Relaxed structures: SrMg2Ag2Sn2

One point defect at a time was put into SrMg2Ag2Sn2: Sr-on-Mg antisite; Mg-on-Sr antisite; Sn interstitial. The perfect cell has 28 atoms. Its lattice was held, and the atoms relaxed.

SrMg2Ag2Sn2 (R-3m), relaxed in PBEsol:
{"group": "R-3m", "cell": {"a": 4.684, "c": 26.048}, "sites": [["Ag", "6c", 0, 0, 0.4403], ["Mg", "6c", 0, 0, 0.138], ["Sn", "6c", 0, 0, 0.2542], ["Sr", "3a", 0, 0, 0]]}

A neutral Sr-on-Mg antisite in SrMg2Ag2Sn2 (R-3m), 28-atom cell, relaxed in PBEsol:
{"group": "R3m", "cell": {"a": 9.369, "c": 26.048}, "sites": [["Ag", "3a", 0, 0, 0.4489], ["Ag", "3a", 0, 0, 0.5765], ["Ag", "9b", 0.0044, 0.5022, 0.4236], ["Ag", "9b", 0.17, 0.3401, 0.8938], ["Mg", "3a", 0, 0, 0.8643], ["Mg", "9b", 0.173, 0.346, 0.4704], ["Mg", "9b", 0.1788, 0.3576, 0.1977], ["Sn", "3a", 0, 0, 0.2614], ["Sn", "3a", 0, 0, 0.7433], ["Sn", "9b", 0.1704, 0.3408, 0.5885], ["Sn", "9b", 0.1729, 0.3458, 0.0801], ["Sr", "3a", 0, 0, 0.0015], ["Sr", "3a", 0, 0, 0.1418], ["Sr", "9b", 0.0038, 0.5019, 0]]}

A neutral Sr-on-Mg antisite in SrMg2Ag2Sn2 (R-3m), 28-atom cell, relaxed in r2SCAN (doubtful: this method may have relaxed the cell to another structure than the given one):
{"group": "R3m", "cell": {"a": 9.467, "c": 26.382}, "sites": [["Ag", "3a", 0, 0, 0.4245], ["Ag", "3a", 0, 0, 0.578], ["Ag", "9b", 0.0043, 0.5021, 0.42], ["Ag", "9b", 0.1707, 0.3415, 0.8995], ["Mg", "3a", 0, 0, 0.8643], ["Mg", "9b", 0.1683, 0.3366, 0.4692], ["Mg", "9b", 0.1767, 0.3534, 0.2], ["Sn", "3a", 0, 0, 0.2627], ["Sn", "3a", 0, 0, 0.7494], ["Sn", "9b", 0.1694, 0.3387, 0.5854], ["Sn", "9b", 0.1696, 0.3392, 0.0839], ["Sr", "3a", 0, 0, 0.0003], ["Sr", "3a", 0, 0, 0.1427], ["Sr", "9b", 0.0011, 0.5005, 0.0013]]}

A neutral Mg-on-Sr antisite in SrMg2Ag2Sn2 (R-3m), 28-atom cell, relaxed in PBEsol:
28
Lattice="9.3687 0 0 -4.6843 -8.1135 0 0 -5.409 -8.6827" pbc="T T T"
Sr 4.669 -5.441 -8.668
Sr 2.349 -9.444 -8.639
Sr 6.993 -9.446 -8.63
Sn -2.45 -12.244 -6.682
Sn 2.414 -12.235 -6.679
Sn -0.01 -7.97 -6.676
Sn 4.665 -8.089 -6.572
Ag -0.019 -10.801 -6.236
Ag 4.671 -10.772 -5.793
Ag 6.982 -6.782 -5.671
Ag 2.356 -6.78 -5.637
Mg -2.277 -9.526 -5.069
Mg 2.249 -9.529 -5.075
Mg -0.019 -5.382 -5.149
Mg 4.673 -5.295 -5.09
Mg -0.006 -8.008 -3.586
Mg 2.267 -4.128 -3.577
Mg 7.075 -4.119 -3.573
Mg 4.668 -8.093 -3.542
Ag 4.667 -2.688 -3.221
Ag -0.011 -2.702 -2.739
Ag -2.364 -6.775 -2.611
Ag 2.344 -6.776 -2.573
Sn -0.015 -5.398 -1.99
Sn 4.677 -5.356 -2.03
Sn 2.342 -1.379 -2.033
Sn 6.997 -1.387 -2.035
Mg 4.626 -8.025 -0.053

A neutral Sn interstitial in SrMg2Ag2Sn2 (R-3m), 28-atom cell, relaxed in PBEsol:
29
Lattice="9.3687 0 0 -4.6843 -8.1135 0 0 -5.409 -8.6827" pbc="T T T"
Sr 2.36 -9.476 -8.67
Sn 7.043 -6.771 -7.919
Sn -2.327 -12.179 -6.582
Sn 2.362 -12.218 -6.648
Sn -0.015 -8.105 -6.649
Sn 4.735 -8.107 -6.648
Ag 0.036 -10.819 -6.024
Ag 4.685 -10.818 -6.002
Ag 2.361 -6.792 -6.024
Mg -2.32 -9.575 -5.1
Mg 2.356 -9.474 -5.053
Ag 7.043 -6.771 -5.122
Mg 0.106 -5.374 -5.1
Mg 4.614 -5.368 -5.099
Mg -0.083 -8.065 -3.604
Mg 4.802 -8.068 -3.607
Mg 7.046 -4.181 -3.607
Mg 2.356 -4.065 -3.574
Ag 2.36 -6.816 -3.044
Ag -0.023 -2.691 -3.023
Ag 4.741 -2.693 -3.044
Ag -2.325 -6.771 -2.378
Sn 0.1 -5.374 -2.09
Sn 4.619 -5.371 -2.093
Sn 2.362 -1.457 -2.09
Sn 7.041 -1.36 -2.134
Sr -4.409 -7.974 -0.09
Sr -0.242 -7.974 -0.086
Sr -2.325 -4.365 -0.09

A neutral Sn interstitial in SrMg2Ag2Sn2 (R-3m), 28-atom cell, relaxed in r2SCAN:
29
Lattice="9.4668 0 0 -4.7334 -8.1985 0 0 -5.4657 -8.7939" pbc="T T T"
Sr 2.384 -9.575 -8.792
Sn 7.118 -6.842 -8.037
Sn 2.384 -12.353 -6.706
Sn -0.022 -8.186 -6.706
Sn 4.79 -8.186 -6.706
Sn -2.349 -12.308 -6.622
Ag 0.04 -10.928 -6.074
Ag 4.728 -10.928 -6.072
Ag 2.384 -6.868 -6.074
Mg -2.349 -9.675 -5.159
Ag 7.118 -6.842 -5.213
Mg 0.104 -5.426 -5.159
Mg 4.664 -5.426 -5.159
Mg 2.384 -9.575 -5.097
Mg -0.072 -8.157 -3.662
Mg 4.841 -8.157 -3.663
Mg 7.118 -4.213 -3.663
Mg 2.384 -4.109 -3.613
Ag 2.384 -6.894 -3.071
Ag -0.027 -2.717 -3.069
Ag 4.796 -2.717 -3.071
Ag -2.349 -6.842 -2.451
Sn 0.09 -5.434 -2.16
Sn 4.678 -5.434 -2.16
Sn 2.384 -1.46 -2.16
Sn 7.117 -1.376 -2.158
Sr -4.444 -8.052 -0.091
Sr -0.254 -8.052 -0.09
Sr -2.349 -4.423 -0.091
